Computed properties of Zr2TaBi (P4/mmm)

Zr2TaBi was modelled from Hf2NbSb (P4/mmm) by replacing Hf by Zr, then replacing Nb by Ta, then replacing Sb by Bi.

Method
VASP relaxed the cell in r2SCAN, with PBE PAW potentials (Zr_sv, Ta_pv, Bi_d), a 450 eV cutoff, Gaussian smearing of 0.1 eV. That geometry also served for RPA@r2SCAN (VASP). A copy was also relaxed with PBEsol (VASP) and the machine-learned potential PET-MAD-S 1.6.

Computing times, on virtual CPUs of a shared Intel Xeon server
Method | k-points | One run
r2SCAN (VASP) | 11×11×7 | not given
r2SCAN (GPAW) | 11×11×7 | 2.5 min on 4 CPUs
PBEsol (VASP) | 11×11×7 | not given
SCAN (VASP) | 11×11×7 | not given
OFR2 (VASP) | 11×11×7 | not given
RPA@r2SCAN (VASP) | n/a | not given
PET-MAD-S 1.6 | n/a | under 1 s on 1 CPU
One run is the wall time to compute the 4-atom cell from scratch, at fixed geometry with those k-points, plus any analysis of its bands, orbitals and charges, which differs between methods. The RPA's time for a cell covers about twenty starts of its program, on the primitive cell and several k-meshes, which count as one run.

The RPA's numerical error is about 5 meV per atom in a crystal with a clear gap and 15 in one without, or at times three times that, so it doesn't resolve smaller differences. The density of states is a broadened average over interpolated bands, and can be 20% or more from the value at the Fermi level itself.

Structure
data_Zr2TaBi
_symmetry_space_group_name_H-M 'P4/mmm'
_symmetry_Int_Tables_number 123
_cell_length_a 3.679
_cell_length_b 3.679
_cell_length_c 6.475
_cell_angle_alpha 90
_cell_angle_beta 90
_cell_angle_gamma 90
loop_
_atom_site_label
_atom_site_fract_x
_atom_site_fract_y
_atom_site_fract_z
Ta1 0.5 0.5 0
Bi1 0.5 0.5 0.5
Zr1 0 0 0.2414

Stability
At 0 K, PET-MAD-S 1.6 finds no imaginary vibration in a supercell of 32 atoms.

Properties
Method | Formation energy (eV/atom) | Volume per atom (Å³) | Bulk modulus (GPa) | Density of states within 0.4 eV of E_F (states/eV per atom)
r2SCAN | −0.177 | 21.91 | n/a | 0.64
PBEsol | −0.183 | 21.27 | n/a | 0.71
RPA@r2SCAN | −0.214 | n/a | n/a | n/a
PET-MAD-S 1.6 | −0.194 | 22.11 | 104 | n/a

It has no band gap in r2SCAN, and the states at the Fermi level are mainly Zr d and Ta d.